Computed properties of TaNb5B8 (C2)

TaNb5B8 was derived from Ta3B4 (Immm) by replacing 83.3% of the Ta by Nb in an ordered pattern.

How was it computed?
We optimised the atoms and lattice with plane-wave r2SCAN in our DFT code, keeping the symmetry. For comparison we relaxed it with the hybrid HSE06 (our DFT code) and the machine-learned potential PET-MAD-S 1.6.

Computing times, on virtual CPUs of a shared AMD EPYC server
Method | k-points | One run
r2SCAN (our DFT code) | 7×7×7 | 2.7 min on 1 CPU
r2SCAN (VASP) | 7×7×7 | not given
r2SCAN+rVV10 (our DFT code) | 7×7×7 | 98 s on 1 CPU
HSE03+SOC (our DFT code) | 7×7×7 | 7 min on 16 CPUs
HSE06 (our DFT code) | 7×7×7 | 2.4 min on 8 CPUs
PET-MAD-S 1.6 | n/a | under 1 s on 1 CPU
One run is the wall time to compute the 14-atom cell from scratch, at fixed geometry with those k-points, plus any analysis of its bands, orbitals and charges, which differs between methods.

HSE06 tends to make a metal's bands too wide and its moments too large, so a GGA is often nearer to measurement. The density of states is a broadened average over interpolated bands, and can be 20% or more from the value at the Fermi level itself.

Where are the atoms?
The crystal is monoclinic (C2). Its primitive cell in POSCAR format:
TaNb5B8
1.0
3.1412 3.3036 0
3.1413 -3.3037 0
-1.5706 -1.6518 -7.0369
B Nb Ta
8 5 1
Direct
0.0644 0.4997 0.1285
0.564 0.0003 0.1285
0.4357 0.0001 0.8714
0.9357 0.4999 0.8714
0.3826 0.75 0.2653
0.8827 0.25 0.2653
0.1178 0.75 0.7356
0.6171 0.25 0.7342
0 0.0001 0
0.4999 0.4999 0
0.5651 0.75 0.6301
0.0649 0.25 0.6297
0.9351 0.75 0.3702
0.435 0.25 0.3699

What is known of its stability?
At 0 K, PET-MAD-S 1.6 finds no imaginary vibration at the zone centre. Its r2SCAN energy of mixing from Ta3B4 and Nb3B4 in the Immm structure is −4 meV/atom.

What does the calculation predict?
Property | r2SCAN | HSE06 | PET-MAD-S 1.6
Formation energy (eV/atom) | −0.841 | −0.910 | −0.862
Volume per atom (Å³) | 10.43 | 10.31 | 10.49
Bulk modulus (GPa) | n/a | n/a | 225
Density of states within 0.4 eV of E_F (states/eV per atom) | 0.28 | 0.24 | n/a

It has no band gap in r2SCAN, and the states at the Fermi level are mainly Nb d. It has none in HSE03+SOC or HSE06 either.